Relaxed structures: Ga2BiI

In Ga2BiI, every I atom was replaced by Cl or Br. Each began in the structure of Ga2BiI, and the atoms and the lattice relaxed within its symmetry.

Ga2BiBr (P-6m2), held on the lattice of Ga2BiI, relaxed in rev-vdW-DF2 (VASP):
{"group": "P-6m2", "cell": {"a": 3.914, "c": 20.481}, "sites": [["Bi", "2h", "1/3", "2/3", 0.1456], ["Br", "2g", 0, 0, 0.3188], ["Ga", "2h", "1/3", "2/3", 0.4002], ["Ga", "2i", "2/3", "1/3", 0.0602]]}
